Relaxed structures: InSb

Films of InSb with (110) faces were cut to different thicknesses. Each has the bulk's composition, and bare surfaces. The in-plane lattice was held at the bulk's, and all atoms relaxed.

The (110) surface of InSb (F-43m), 4.7 Å film, relaxed in PBE (Quantum ESPRESSO):
4
Lattice="6.637 0 0 0 4.6931 0 0 0 15.3461" pbc="T T F"
Sb 4.729 0 6.177
In 3.567 2.347 7.337
In 0.248 0 8.009
Sb 1.411 2.347 9.169

The (110) surface of InSb (F-43m), 7.0 Å film, relaxed in PBE (Quantum ESPRESSO):
6
Lattice="6.637 0 0 0 4.6931 0 0 0 17.6923" pbc="T T F"
Sb 5.026 0 6.228
In 3.569 2.347 6.959
In 6.3 0 8.846
Sb 1.399 2.347 8.846
In 3.569 2.347 10.733
Sb 5.026 0 11.465

The (110) surface of InSb (F-43m), 9.4 Å film, relaxed in PBE (Quantum ESPRESSO):
8
Lattice="6.637 0 0 0 4.6931 0 0 0 20.0384" pbc="T T F"
Sb 5.006 0 6.185
In 3.643 2.347 7.087
In 6.455 0 8.676
Sb 1.488 2.347 8.95
Sb 4.807 0 11.089
In 3.136 2.347 11.362
In 0.325 0 12.951
Sb 1.688 2.347 13.854

The (110) surface of InSb (F-43m), 11.7 Å film, relaxed in PBE (Quantum ESPRESSO):
10
Lattice="6.637 0 0 0 4.6931 0 0 0 22.3845" pbc="T T F"
Sb 5.073 0 6.222
In 3.678 2.347 7.046
In 6.458 0 8.757
Sb 1.496 2.347 8.867
Sb 4.878 0 11.192
In 3.196 2.347 11.192
Sb 1.496 2.347 13.518
In 6.458 0 13.627
In 3.678 2.347 15.338
Sb 5.073 0 16.162
